Relaxed structures: TaNbW2S8

One point defect at a time was put into TaNbW2S8: W vacancy (site 1 of 2); W vacancy (site 2 of 2); Li interstitial. The perfect cell has 36 atoms. Its lattice was held, and the atoms relaxed.

TaNbW2S8 (P3m1), relaxed in r2SCAN+rVV10:
{"group": "P3m1", "cell": {"a": 3.248, "c": 24.715}, "sites": [["Nb", "1b", "1/3", "2/3", 0.3753], ["S", "1b", "1/3", "2/3", 0.061], ["S", "1b", "1/3", "2/3", 0.1887], ["S", "1b", "1/3", "2/3", 0.5631], ["S", "1b", "1/3", "2/3", 0.6874], ["S", "1c", "2/3", "1/3", 0.3113], ["S", "1c", "2/3", "1/3", 0.4395], ["S", "1c", "2/3", "1/3", 0.8124], ["S", "1c", "2/3", "1/3", 0.9366], ["Ta", "1c", "2/3", "1/3", 0.125], ["W", "1b", "1/3", "2/3", 0.8745], ["W", "1c", "2/3", "1/3", 0.6253]]}

TaNbW2S8 (P3m1), relaxed in rVV10:
{"group": "P3m1", "cell": {"a": 3.289, "c": 24.737}, "sites": [["Nb", "1b", "1/3", "2/3", 0.6246], ["S", "1b", "1/3", "2/3", 0.3117], ["S", "1b", "1/3", "2/3", 0.4377], ["S", "1b", "1/3", "2/3", 0.8106], ["S", "1b", "1/3", "2/3", 0.94], ["S", "1c", "2/3", "1/3", 0.0626], ["S", "1c", "2/3", "1/3", 0.1885], ["S", "1c", "2/3", "1/3", 0.5597], ["S", "1c", "2/3", "1/3", 0.6893], ["Ta", "1c", "2/3", "1/3", 0.8752], ["W", "1b", "1/3", "2/3", 0.1256], ["W", "1c", "2/3", "1/3", 0.3747]]}

A neutral W vacancy (site 1 of 2) in TaNbW2S8 (P3m1), 36-atom cell, relaxed in r2SCAN+rVV10:
35
Lattice="0 5.6263 0 -4.8725 -2.8132 0 0 0 24.7152" pbc="T T T"
S -3.248 -1.876 1.501
S -1.624 0.938 1.501
S 0 3.751 1.501
Ta -1.624 -0.938 3.081
Ta -3.248 1.875 3.081
Ta 0 1.875 3.081
S -3.248 -1.876 4.657
S -1.624 0.938 4.657
S 0 3.751 4.657
S -1.624 -0.938 7.708
S -3.248 1.875 7.708
S 0 1.875 7.71
Nb -3.248 -1.876 9.292
Nb -1.624 0.937 9.292
Nb 0 3.751 9.292
S -1.624 -0.938 10.877
S -3.248 1.875 10.874
S 0 1.875 10.881
S -4.803 1.033 13.945
S -1.741 0.95 13.945
S -3.201 3.643 13.945
W -1.624 -0.938 15.124
W -3.248 1.875 15.765
S -1.667 0.834 16.945
S -3.137 3.766 16.945
S -0.069 3.84 16.945
S 0 1.875 20.05
S -1.624 -0.938 20.056
S -3.248 1.875 20.051
W -3.248 -1.876 21.588
W -1.624 0.938 21.588
W 0 3.751 21.588
S -1.624 -0.938 23.124
S -3.248 1.875 23.124
S 0 1.875 23.123

A neutral W vacancy (site 1 of 2) in TaNbW2S8 (P3m1), 36-atom cell, relaxed in rVV10:
35
Lattice="0 5.697 0 -4.9338 -2.8485 0 0 0 24.7366" pbc="T T T"
S -3.289 -1.899 1.478
S -1.644 0.949 1.478
S 0 3.798 1.478
Ta -1.645 -0.95 3.081
Ta -3.289 1.899 3.081
Ta 0 1.899 3.081
S -3.289 -1.899 4.679
S -1.645 0.949 4.679
S 0 3.798 4.679
S -1.645 -0.95 7.697
S -3.289 1.899 7.697
S 0 1.899 7.7
Nb -3.289 -1.899 9.3
Nb -1.645 0.949 9.3
Nb 0 3.798 9.3
S -1.645 -0.95 10.904
S -3.289 1.899 10.902
S 0 1.899 10.91
S -4.862 1.036 13.939
S -1.755 0.968 13.939
S -3.25 3.693 13.939
W -1.645 -0.95 15.122
W -3.289 1.899 15.794
S -1.68 0.848 16.979
S -3.183 3.818 16.979
S -0.07 3.88 16.979
S 0 1.899 20.047
S -1.645 -0.95 20.055
S -3.289 1.899 20.05
W -3.289 -1.899 21.609
W -1.645 0.95 21.609
W 0 3.798 21.609
S -1.645 -0.95 23.168
S -3.289 1.899 23.167
S 0 1.899 23.166

A neutral W vacancy (site 2 of 2) in TaNbW2S8 (P3m1), 36-atom cell, relaxed in r2SCAN+rVV10:
35
Lattice="0 5.6263 0 -4.8725 -2.8132 0 0 0 24.7152" pbc="T T T"
S -3.262 -1.873 1.492
S -1.637 0.941 1.499
S -0.013 3.754 1.496
Ta -1.637 -0.935 3.075
Ta -3.261 1.878 3.075
Ta -0.014 1.878 3.075
S -3.262 -1.873 4.65
S -1.637 0.941 4.653
S -0.013 3.754 4.652
S -1.637 -0.935 7.702
S -3.262 1.878 7.702
S -0.013 1.878 7.702
Nb -3.262 -1.873 9.286
Nb -1.637 0.941 9.286
Nb -0.013 3.754 9.286
S -1.637 -0.935 10.872
S -3.262 1.878 10.872
S -0.013 1.878 10.872
S -3.262 -1.873 13.947
S -1.637 0.941 13.946
S -0.013 3.754 13.945
W -1.637 -0.934 15.481
W -3.261 1.878 15.481
W -0.013 1.878 15.481
S -3.262 -1.873 17.02
S -1.637 0.941 17.019
S -0.013 3.754 17.013
S -3.33 1.788 20.126
S -0.057 1.983 20.126
S -1.525 4.677 20.126
W -1.637 0.941 21.305
W -0.013 3.754 21.948
S -1.59 -0.827 23.127
S -3.192 1.783 23.127
S -0.13 1.866 23.127

A neutral W vacancy (site 2 of 2) in TaNbW2S8 (P3m1), 36-atom cell, relaxed in rVV10:
35
Lattice="0 5.697 0 -4.9338 -2.8485 0 0 0 24.7366" pbc="T T T"
S -3.303 -1.896 1.471
S -1.658 0.952 1.479
S -0.013 3.801 1.477
Ta -1.658 -0.946 3.078
Ta -3.302 1.902 3.078
Ta -0.014 1.902 3.078
S -3.303 -1.896 4.674
S -1.658 0.952 4.677
S -0.013 3.801 4.676
S -1.658 -0.947 7.696
S -3.303 1.902 7.696
S -0.013 1.902 7.696
Nb -3.303 -1.896 9.298
Nb -1.658 0.952 9.298
Nb -0.013 3.801 9.298
S -1.658 -0.947 10.904
S -3.303 1.902 10.904
S -0.013 1.902 10.904
S -3.303 -1.896 13.935
S -1.658 0.952 13.934
S -0.013 3.801 13.934
W -1.658 -0.946 15.492
W -3.302 1.902 15.492
W -0.014 1.902 15.492
S -0.013 3.801 17.046
S -3.303 -1.896 17.054
S -1.658 0.952 17.05
S -3.373 1.82 20.124
S -0.049 2.004 20.124
S -1.552 4.73 20.124
W -1.658 0.952 21.308
W -0.013 3.801 21.98
S -1.618 -0.841 23.164
S -3.231 1.815 23.164
S -0.125 1.884 23.164

A neutral Li interstitial in TaNbW2S8 (P3m1), 36-atom cell, relaxed in r2SCAN+rVV10:
{"group": "P31m", "cell": {"a": 5.626, "c": 24.715}, "sites": [["Li", "1a", 0, 0, 0.7473], ["Nb", "3c", 0, 0.3333, 0.3708], ["S", "1a", 0, 0, 0.3071], ["S", "1a", 0, 0, 0.4352], ["S", "2b", "1/3", "2/3", 0.3071], ["S", "2b", "1/3", "2/3", 0.4352], ["S", "3c", 0, 0.3333, 0.0571], ["S", "3c", 0, 0.3333, 0.1846], ["S", "3c", 0, 0.3335, 0.5538], ["S", "3c", 0, 0.3352, 0.6782], ["S", "3c", 0, 0.6648, 0.8164], ["S", "3c", 0, 0.6665, 0.9406], ["Ta", "1a", 0, 0, 0.1211], ["Ta", "2b", "1/3", "2/3", 0.1211], ["W", "1a", 0, 0, 0.6161], ["W", "1a", 0, 0, 0.8785], ["W", "2b", "1/3", "2/3", 0.6162], ["W", "2b", "1/3", "2/3", 0.8784]]}

A neutral Li interstitial in TaNbW2S8 (P3m1), 36-atom cell, relaxed in rVV10:
{"group": "P31m", "cell": {"a": 5.697, "c": 24.737}, "sites": [["Li", "1a", 0, 0, 0.7474], ["Nb", "3c", 0, 0.3333, 0.3706], ["S", "1a", 0, 0, 0.3062], ["S", "1a", 0, 0, 0.4357], ["S", "2b", "1/3", "2/3", 0.3062], ["S", "2b", "1/3", "2/3", 0.4357], ["S", "3c", 0, 0.3333, 0.0562], ["S", "3c", 0, 0.3333, 0.1854], ["S", "3c", 0, 0.3335, 0.5533], ["S", "3c", 0, 0.3355, 0.6795], ["S", "3c", 0, 0.6645, 0.8153], ["S", "3c", 0, 0.6665, 0.9413], ["Ta", "1a", 0, 0, 0.121], ["Ta", "2b", "1/3", "2/3", 0.121], ["W", "1a", 0, 0, 0.6165], ["W", "1a", 0, 0, 0.8784], ["W", "2b", "1/3", "2/3", 0.6166], ["W", "2b", "1/3", "2/3", 0.8782]]}
